Relaxed structures: Pb2Ge5Si5

One point defect at a time was put into Pb2Ge5Si5: Si vacancy (site 3 of 5); Ge vacancy (site 3 of 5). The perfect cell has 36 atoms. Its lattice was held, and the atoms relaxed.

Pb2Ge5Si5 (P3m1), relaxed in LDA (CP2K):
{"group": "P3m1", "cell": {"a": 4.024, "c": 19.707}, "sites": [["Ge", "1a", 0, 0, 0.3886], ["Ge", "1a", 0, 0, 0.8634], ["Ge", "1b", "1/3", "2/3", 0.7056], ["Ge", "1c", "2/3", "1/3", 0.4285], ["Ge", "1c", "2/3", "1/3", 0.9033], ["Pb", "1b", "1/3", "2/3", 0.0738], ["Pb", "1b", "1/3", "2/3", 0.2181], ["Si", "1a", 0, 0, 0.2687], ["Si", "1a", 0, 0, 0.743], ["Si", "1b", "1/3", "2/3", 0.5844], ["Si", "1c", "2/3", "1/3", 0.0233], ["Si", "1c", "2/3", "1/3", 0.5493]]}

A neutral Si vacancy (site 3 of 5) in Pb2Ge5Si5 (P3m1), 36-atom cell, relaxed in PBEsol (our DFT code):
{"group": "P31m", "cell": {"a": 7.056, "c": 20.131}, "sites": [["Ge", "1a", 0, 0, 0.3657], ["Ge", "2b", "1/3", "2/3", 0.2916], ["Ge", "3c", 0, 0.3261, 0.1482], ["Ge", "3c", 0, 0.3363, 0.5993], ["Ge", "3c", 0, 0.664, 0.1047], ["Ge", "3c", 0, 0.6732, 0.5564], ["Pb", "1a", 0, 0, 0.7774], ["Pb", "1a", 0, 0, 0.929], ["Pb", "2b", "1/3", "2/3", 0.7767], ["Pb", "2b", "1/3", "2/3", 0.9265], ["Si", "2b", "1/3", "2/3", 0.4108], ["Si", "3c", 0, 0.3137, 0.269], ["Si", "3c", 0, 0.3331, 0.7192], ["Si", "3c", 0, 0.664, 0.9848], ["Si", "3c", 0, 0.6711, 0.4355]]}

A neutral Ge vacancy (site 3 of 5) in Pb2Ge5Si5 (P3m1), 36-atom cell, relaxed in PBEsol (our DFT code):
{"group": "P31m", "cell": {"a": 7.056, "c": 20.131}, "sites": [["Ge", "2b", "1/3", "2/3", 0.2962], ["Ge", "3c", 0, 0.3242, 0.1539], ["Ge", "3c", 0, 0.3369, 0.6014], ["Ge", "3c", 0, 0.6625, 0.1101], ["Ge", "3c", 0, 0.6746, 0.5577], ["Pb", "1a", 0, 0, 0.78], ["Pb", "1a", 0, 0, 0.933], ["Pb", "2b", "1/3", "2/3", 0.7801], ["Pb", "2b", "1/3", "2/3", 0.9307], ["Si", "1a", 0, 0, 0.3594], ["Si", "2b", "1/3", "2/3", 0.4151], ["Si", "3c", 0, 0.309, 0.2753], ["Si", "3c", 0, 0.3341, 0.7215], ["Si", "3c", 0, 0.6639, 0.99], ["Si", "3c", 0, 0.6792, 0.4363]]}

A neutral Ge vacancy (site 3 of 5) in Pb2Ge5Si5 (P3m1), 36-atom cell, relaxed in LDA (CP2K):
{"group": "P31m", "cell": {"a": 6.969, "c": 19.707}, "sites": [["Ge", "2b", "1/3", "2/3", 0.2958], ["Ge", "3c", 0, 0.3244, 0.1505], ["Ge", "3c", 0, 0.3364, 0.6046], ["Ge", "3c", 0, 0.6635, 0.1067], ["Ge", "3c", 0, 0.6747, 0.5611], ["Pb", "1a", 0, 0, 0.781], ["Pb", "1a", 0, 0, 0.9311], ["Pb", "2b", "1/3", "2/3", 0.7817], ["Pb", "2b", "1/3", "2/3", 0.9294], ["Si", "1a", 0, 0, 0.3614], ["Si", "2b", "1/3", "2/3", 0.4154], ["Si", "3c", 0, 0.3105, 0.2731], ["Si", "3c", 0, 0.3348, 0.7261], ["Si", "3c", 0, 0.6643, 0.9852], ["Si", "3c", 0, 0.6789, 0.4384]]}
